Monoclinic Mn6AlGa2B6 from first principles

Mn6AlGa2B6 was built from Mn2AlB2 (Cmmm) by replacing 66.7% of the Al by Ga in an ordered pattern.

How was it computed?
GPAW relaxed the cell in PBEsol, with GPAW's PBE PAW data sets, plane waves to 450 eV, Gaussian smearing of 0.1 eV. That geometry also served for r2SCAN (VASP). A copy was also relaxed with the machine-learned potential SevenNet-l3i5.

Computing times, on virtual CPUs of a shared Intel Xeon server
Method | k-points | One run
PBEsol (GPAW) | 8×6×6 | 3.7 min on 8 CPUs
r2SCAN (VASP) | 8×6×6 | not given
SevenNet-l3i5 | n/a | 1.4 s on 1 CPU
PBEsol+DMFT (w2dynamics) | 8×6×6 | not given
One run is the wall time to compute the 15-atom cell from scratch, at fixed geometry with those k-points, plus any analysis of its bands, orbitals and charges, which differs between methods. DMFT's k-points and times are for primitive cells, which can have fewer atoms, and one run covers its bands and all the iterations of its loop.

The formation energy's elemental references include antiferromagnetic fcc Mn. Bulk Mn6AlGa2B6 was computed with parallel spins. At its relaxed geometry under PBEsol, one antiparallel start ends within 15 meV per magnetic atom, so the true order is left open. A review of the runs doubts the spin moment per atom and formation energy from r2SCAN (VASP), as the run may have ended in a false, metastable or unconverged electronic or spin state.

Where are the atoms?
data_Mn6AlGa2B6
_symmetry_space_group_name_H-M 'C2/m'
_symmetry_Int_Tables_number 12
_cell_length_a 6.317
_cell_length_b 11.129
_cell_length_c 4.022
_cell_angle_alpha 90
_cell_angle_beta 107.2
_cell_angle_gamma 90
loop_
_atom_site_label
_atom_site_fract_x
_atom_site_fract_y
_atom_site_fract_z
B1 0 0.2047 0.5
B2 0.3336 0.2075 0.1674
Ga1 0.3298 0 0.1649
Al1 0 0 0.5
Mn1 0.1668 0.353 0.3339
Mn2 0 0.1464 0

What does the calculation predict?
Property | Method and value
Formation energy (eV/atom) | PBEsol gives −0.404, SevenNet-l3i5 gives −0.433
Spin moment per atom (μB) | PBEsol gives 0.15, r2SCAN gives 0.85
Volume per atom (Å³) | PBEsol gives 9.00, SevenNet-l3i5 gives 9.25
Bulk modulus (GPa) | SevenNet-l3i5 gives 241

It has no band gap in PBEsol, and the states at the Fermi level are mainly Mn d. Dynamical mean-field theory (PBEsol+DMFT in w2dynamics; U = 6 eV and J = 0.76 eV on Mn d) describes the paramagnet at 600 K. Such results depend on U and J. The paramagnet is a Fermi liquid. It has a mass enhancement of 1.7 and no large unscreened d moment.

What is known of its stability?
At 0 K, SevenNet-l3i5 finds no imaginary vibration in a supercell of 30 atoms.